Relaxed structures: GaSb

In GaSb, every Sb atom was replaced by N, P, As or Bi. Each began in the structure of GaSb, and the atoms and the lattice relaxed within its symmetry.

GaBi (F-43m), held on the lattice of GaSb, relaxed in PBEsol:
{"group": "F-43m", "cell": {"a": 6.112}, "sites": [["Bi", "4d", 0.25, 0.25, 0.75], ["Ga", "4a", 0, 0, 0]]}
